Tetragonal AuAgSn4 from first principles

The starting structure is a calculated one from the Alexandria database (agm003743367).

Method
Structure relaxed by r2SCAN in the program VASP. Relaxed separately: PBEsol (VASP), the machine-learned potential PET-OMAD-S and GAM (VASP).

Computing times, on virtual CPUs of a shared Intel Xeon server
Method | k-points | One run
r2SCAN (VASP) | 10×10×10 | not given
r2SCAN (GPAW) | 10×10×10 | 5.2 min on 8 CPUs
PBEsol (VASP) | 10×10×10 | not given
GAM (VASP) | 10×10×10 | not given
PET-OMAD-S | n/a | under 1 s on 1 CPU
One run is the wall time to compute the 6-atom cell from scratch, at fixed geometry with those k-points, plus any analysis of its bands, orbitals and charges, which differs between methods.

A machine-learned potential finds that this structure, once disturbed, distorts and gains at least 65 meV per atom. GAM is a nonseparable gradient functional of the Minnesota family, made for molecules, including those with transition metals. The density of states is a broadened average over interpolated bands, and can be 20% or more from the value at the Fermi level itself.

Structure
The crystal is tetragonal (I-4m2). Its primitive cell in POSCAR format:
AuAgSn4
1.0
-2.8559 2.8559 4.4574
2.8559 -2.8559 4.4574
2.8559 2.8559 -4.4574
Ag Sn Au
1 4 1
Direct
0 0 0
0.3158 0.3158 0
0.6842 0.6842 0
0.5634 0.0634 0.5
0.9366 0.4366 0.5
0.25 0.75 0.5

Stability
At 0 K, PET-OMAD-S finds a vibration that is very soft or unstable. In r2SCAN it is unstable against its elements.

Properties
Formation energy (eV/atom): r2SCAN gives 0.100, PBEsol gives −0.022, PET-OMAD-S gives −0.011, GAM gives 0.149
Volume per atom (Å³): r2SCAN gives 24.24, PBEsol gives 23.52, PET-OMAD-S gives 23.51, GAM gives 26.84
Density of states at E_F (states/eV per atom): r2SCAN gives 0.45, PBEsol gives 0.47, GAM gives 0.57

It has no band gap in r2SCAN.